Ca4Mn4P3 (Cmcm)

The starting structure is that of Ca4Ni4Ge3 (Cmcm), with Ni replaced by Mn, and Ge replaced by P.

VASP relaxed the atoms and the lattice in PBE, with PBE PAW potentials (P, Ca_pv, Mn_pv), a 520 eV cutoff, Gaussian smearing of 0.1 eV and 7×7×2 k-points along the computed cell's own vectors. The spins are collinear and spin–orbit coupling is left out, so no moment has an orbital part. An atom's moment is the part within a sphere round it, so the atoms' moments needn't add up to the cell's. In a test, such moments on V to Ni lay typically 0.2 to 0.4 μB from measured ordered moments. In a test, a search of spin orders like the one below ended with antiparallel spins for three in four known antiferromagnets, and with parallel ones for seven in eight ferromagnets.

Computing times, on virtual CPUs of a shared server
Method | k-points | Work | Runs | Total CPU time
PBE (VASP) | 7×7×2 | 1 cell of 22 atoms, relaxed | 11 | 39 h
A total includes any relaxation, mostly from another method's geometry, and further runs for band edges, spin states, other properties or references, whose cells and meshes can differ.

The PBE formation energy is against the pure elements, each relaxed by the same method, and has no fitted corrections. In a test on known compounds, such values lay typically 0.05 eV per atom from measured enthalpies, and over 0.18 in one case of ten. It doesn't show whether the crystal is stable against other compounds.

The crystal is orthorhombic (Cmcm). Its 22-atom cell in fractional coordinates:
a, b, c = 5.766, 5.766, 19.248 Å; α, β, γ = 90°, 90°, 139.03°
P 0.9587 0.0413 0.25
P 0.0413 0.9587 0.75
P 0.2862 0.7138 0.4096
P 0.7138 0.2862 0.5904
P 0.2862 0.7138 0.0904
P 0.7138 0.2862 0.9096
Ca 0.2618 0.7382 0.25
Ca 0.7382 0.2618 0.75
Ca 0.5513 0.4487 0.3492
Ca 0.4487 0.5513 0.6508
Ca 0.5513 0.4487 0.1508
Ca 0.4487 0.5513 0.8492
Ca 0 0 0.5
Ca 0 0 0
Mn 0.7452 0.2548 0.4701
Mn 0.2548 0.7452 0.5299
Mn 0.7452 0.2548 0.0299
Mn 0.2548 0.7452 0.9701
Mn 0.8364 0.1636 0.3579
Mn 0.1636 0.8364 0.6421
Mn 0.8364 0.1636 0.1421
Mn 0.1636 0.8364 0.8579

Spin moments in μB, in the same order of atoms:
PBE: 0.00 0.00 −0.03 −0.03 0.03 0.03 0.00 0.00 −0.04 −0.04 0.04 0.04 0.01 −0.01 −0.67 −0.67 0.67 0.67 2.43 2.43 −2.43 −2.43

Net spin moment of the 22-atom cell: PBE gives 0.00 μB
Formation energy: PBE gives −0.446 eV/atom
Volume: PBE gives 19.07 Å³ per atom

In PBE the state given has antiparallel spins that cancel, and no gap or one of under 0.1 eV. Its spins started with sizes of 4 μB on Mn. The crystal was first relaxed from a start with parallel spins, and two other patterns of signs were then tried at that geometry. The lower lay 2 meV per atom of Mn below the first state, so it was relaxed in its turn and is the one given. The first had antiparallel spins that don't cancel, with a net moment of 7.90 μB for this cell. So small a difference leaves the true order open. The relaxation kept the symmetry of the atoms and their starting spins. Any distortions of under 0.02 Å were then averaged out.